Relaxed structures: LaAlRu

Biaxial strain was applied to LaAlRu in the (001) plane. Positive strain is tensile. Indices refer to the conventional cell of the ordered crystal (Imma). The atoms and the rest of the lattice relaxed, so that the only stress is the imposed one.

LaAlRu (Imma), +0.75% biaxial strain in the (001) plane, relaxed in PBE (VASP):
{"group": "Imma", "cell": {"a": 5.921, "b": 5.954, "c": 6.925}, "sites": [["Al", "4d", 0.25, 0.25, 0.75], ["La", "4e", 0, 0.25, 0.341], ["Ru", "4a", 0, 0, 0]]}

LaAlRu (Imma), +1.5% biaxial strain in the (001) plane, relaxed in PBE (VASP):
{"group": "Imma", "cell": {"a": 5.965, "b": 5.998, "c": 6.876}, "sites": [["Al", "4d", 0.25, 0.25, 0.75], ["La", "4e", 0, 0.25, 0.3398], ["Ru", "4a", 0, 0, 0]]}

LaAlRu (Imma), +2.25% biaxial strain in the (001) plane, relaxed in PBE (VASP):
{"group": "Imma", "cell": {"a": 6.009, "b": 6.042, "c": 6.83}, "sites": [["Al", "4d", 0.25, 0.25, 0.75], ["La", "4e", 0, 0.25, 0.3387], ["Ru", "4a", 0, 0, 0]]}

LaAlRu (Imma), +2.25% biaxial strain in the (001) plane, other dimensions held, relaxed in PBE (VASP):
{"group": "Imma", "cell": {"a": 6.009, "b": 6.042, "c": 6.977}, "sites": [["Al", "4d", 0.25, 0.25, 0.75], ["La", "4e", 0, 0.25, 0.3388], ["Ru", "4a", 0, 0, 0]]}
